Relaxed structures: CoSi2

In CoSi2, a fraction x of the Co atoms was replaced by Pt. Every composition used one cell of 12 atoms with 4 of these sites, and the atoms and the lattice relaxed.

Co3PtSi8 (Pm-3m), relaxed in PBEsol (VASP):
{"group": "Pm-3m", "cell": {"a": 5.421}, "sites": [["Co", "3c", 0, 0.5, 0.5], ["Pt", "1a", 0, 0, 0], ["Si", "8g", 0.261, 0.261, 0.261]]}

Co3PtSi8 (Pm-3m), relaxed in LDA (Quantum ESPRESSO):
{"group": "Pm-3m", "cell": {"a": 5.384}, "sites": [["Co", "3c", 0, 0.5, 0.5], ["Pt", "1a", 0, 0, 0], ["Si", "8g", 0.2611, 0.2611, 0.2611]]}

Co3PtSi8 (Pm-3m), relaxed in r2SCAN-L (VASP):
{"group": "Pm-3m", "cell": {"a": 5.44}, "sites": [["Co", "3c", 0, 0.5, 0.5], ["Pt", "1a", 0, 0, 0], ["Si", "8g", 0.2615, 0.2615, 0.2615]]}

CoPtSi4 (P4/mmm), relaxed in r2SCAN (VASP):
{"group": "P4/mmm", "cell": {"a": 3.819, "c": 5.795}, "sites": [["Co", "1d", 0.5, 0.5, 0.5], ["Pt", "1a", 0, 0, 0], ["Si", "4i", 0, 0.5, 0.2743]]}

CoPtSi4 (P4/mmm), relaxed in LDA (Quantum ESPRESSO):
{"group": "P4/mmm", "cell": {"a": 3.799, "c": 5.74}, "sites": [["Co", "1d", 0.5, 0.5, 0.5], ["Pt", "1a", 0, 0, 0], ["Si", "4i", 0, 0.5, 0.2741]]}

CoPtSi4 (P4/mmm), relaxed in r2SCAN-L (VASP):
{"group": "P4/mmm", "cell": {"a": 3.819, "c": 5.871}, "sites": [["Co", "1d", 0.5, 0.5, 0.5], ["Pt", "1a", 0, 0, 0], ["Si", "4i", 0, 0.5, 0.2753]]}

CoPt3Si8 (Pm-3m), relaxed in PBEsol (VASP):
{"group": "Pm-3m", "cell": {"a": 5.643}, "sites": [["Co", "1b", 0.5, 0.5, 0.5], ["Pt", "3d", 0, 0, 0.5], ["Si", "8g", 0.2612, 0.2612, 0.2612]]}

CoPt3Si8 (Pm-3m), relaxed in LDA (Quantum ESPRESSO):
{"group": "Pm-3m", "cell": {"a": 5.61}, "sites": [["Co", "1b", 0.5, 0.5, 0.5], ["Pt", "3d", 0, 0, 0.5], ["Si", "8g", 0.2615, 0.2615, 0.2615]]}

CoPt3Si8 (Pm-3m), relaxed in r2SCAN-L (VASP):
{"group": "Pm-3m", "cell": {"a": 5.675}, "sites": [["Co", "1b", 0.5, 0.5, 0.5], ["Pt", "3d", 0, 0, 0.5], ["Si", "8g", 0.262, 0.262, 0.262]]}

PtSi2 (Fm-3m), relaxed in r2SCAN-L (VASP):
{"group": "Fm-3m", "cell": {"a": 5.797}, "sites": [["Pt", "4a", 0, 0, 0], ["Si", "8c", 0.25, 0.25, 0.25]]}
